Crystal record: SrAu2ZnSn (F222)

This crystal was built from SrAu2ZnSn (I-4m2) by rearranging the Zn and Sn atoms into a pattern of space group F222.

The geometry is from r2SCAN (VASP, 450 eV cutoff) under symmetry constraints. Values from PBEsol (Quantum ESPRESSO) and the machine-learned potential PET-OMat-S follow a separate relaxation.

Computing times, on virtual CPUs of a shared Intel Xeon server
Method | k-points | One run
r2SCAN (VASP) | 6×6×6 | not given
r2SCAN (GPAW) | 6×6×6 | 42 min on 8 CPUs
PBEsol (Quantum ESPRESSO) | 6×6×6 | not given
PET-OMat-S | n/a | under 1 s on 1 CPU
One run is the wall time to compute the 15-atom cell from scratch, at fixed geometry with those k-points, plus any analysis of its bands, orbitals and charges, which differs between methods.

The density of states is a broadened average over interpolated bands, and can be 20% or more from the value at the Fermi level itself. The k-mesh alone can make changes of about 3% in the density of states, so its trend here is hardly resolved.

Method | Formation energy (eV/atom) | Volume per atom (Å³) | Bulk modulus (GPa) | Density of states within 0.4 eV of E_F (states/eV per atom)
r2SCAN | −0.554 | 23.24 | n/a | 0.42
PBEsol | −0.516 | 22.61 | n/a | 0.44
PET-OMat-S | −0.523 | 23.93 | 56 | n/a

It has no band gap in r2SCAN.

At 0 K, PET-OMat-S finds no imaginary vibration in a supercell of 60 atoms. In r2SCAN another ordering, of space group F222, lies 3 meV/atom lower.

data_SrAu2ZnSn
_symmetry_space_group_name_H-M 'F222'
_symmetry_Int_Tables_number 22
_cell_length_a 6.255
_cell_length_b 11.8
_cell_length_c 18.893
_cell_angle_alpha 90
_cell_angle_beta 90
_cell_angle_gamma 90
loop_
_atom_site_label
_atom_site_fract_x
_atom_site_fract_y
_atom_site_fract_z
Zn1 0.25 0.25 0.0868
Sn1 0.25 0.25 0.75
Sr1 0 0 0
Sr2 0 0 0.3325
Sn2 0.25 0.25 0.5809
Zn2 0.25 0.25 0.25
Au1 0.0186 0.117 0.1665
Au2 0 0.3842 0